Relaxed structures: CdZnSn2O6

One point defect at a time was put into CdZnSn2O6: Zn vacancy; Cd-on-Zn antisite; Sn-on-Cd antisite. The perfect cell has 40 atoms. Its lattice was held, and the atoms relaxed.

A neutral Zn vacancy in CdZnSn2O6 (R3), 40-atom cell, spin-polarized, relaxed in PBEsol (Quantum ESPRESSO):
{"group": "R3", "cell": {"a": 10.818, "c": 14.387}, "sites": [["Cd", "3a", 0, 0, 0.6305], ["Cd", "9b", 0.1708, 0.3433, 0.968], ["O", "9b", 0.0005, 0.153, 0.7555], ["O", "9b", 0.0076, 0.1739, 0.0892], ["O", "9b", 0.0119, 0.6784, 0.0857], ["O", "9b", 0.0128, 0.8162, 0.5788], ["O", "9b", 0.0157, 0.3672, 0.2513], ["O", "9b", 0.0216, 0.8603, 0.2441], ["O", "9b", 0.1527, 0.4737, 0.0881], ["O", "9b", 0.1785, 0.6913, 0.5803], ["Sn", "3a", 0, 0, 0.1569], ["Sn", "3a", 0, 0, 0.849], ["Sn", "9b", 0.164, 0.3349, 0.1798], ["Sn", "9b", 0.1658, 0.8311, 0.4819], ["Zn", "9b", 0.166, 0.3344, 0.6974]]}

A neutral Cd-on-Zn antisite in CdZnSn2O6 (R3), 40-atom cell, relaxed in PBEsol (Quantum ESPRESSO):
{"group": "R3", "cell": {"a": 10.818, "c": 14.387}, "sites": [["Cd", "3a", 0, 0, 0.3654], ["Cd", "3a", 0, 0, 0.632], ["Cd", "9b", 0.0031, 0.5006, 0.6291], ["O", "9b", 0.0019, 0.1546, 0.757], ["O", "9b", 0.0114, 0.1775, 0.0872], ["O", "9b", 0.0121, 0.8157, 0.5796], ["O", "9b", 0.0124, 0.3127, 0.5837], ["O", "9b", 0.0125, 0.6762, 0.0875], ["O", "9b", 0.0145, 0.8602, 0.2432], ["O", "9b", 0.1518, 0.4737, 0.0874], ["O", "9b", 0.1793, 0.146, 0.9168], ["Sn", "3a", 0, 0, 0.1469], ["Sn", "3a", 0, 0, 0.8486], ["Sn", "9b", 0.0008, 0.4999, 0.8468], ["Sn", "9b", 0.1676, 0.3359, 0.4853], ["Zn", "9b", 0.0005, 0.5004, 0.3656]]}

A neutral Sn-on-Cd antisite in CdZnSn2O6 (R3), 40-atom cell, relaxed in PBEsol (Quantum ESPRESSO):
{"group": "R3", "cell": {"a": 10.818, "c": 14.387}, "sites": [["Cd", "9b", 0.1671, 0.3353, 0.962], ["O", "9b", 0.0017, 0.1541, 0.7555], ["O", "9b", 0.012, 0.8128, 0.5812], ["O", "9b", 0.0122, 0.6782, 0.0876], ["O", "9b", 0.0124, 0.1777, 0.0877], ["O", "9b", 0.0131, 0.3133, 0.5813], ["O", "9b", 0.0201, 0.8662, 0.2481], ["O", "9b", 0.166, 0.4878, 0.0878], ["O", "9b", 0.1811, 0.1486, 0.916], ["Sn", "3a", 0, 0, 0.1506], ["Sn", "3a", 0, 0, 0.6332], ["Sn", "3a", 0, 0, 0.8523], ["Sn", "9b", 0.0012, 0.5001, 0.8458], ["Sn", "9b", 0.1668, 0.3338, 0.4827], ["Zn", "3a", 0, 0, 0.3639], ["Zn", "9b", 0.1683, 0.8303, 0.6976]]}
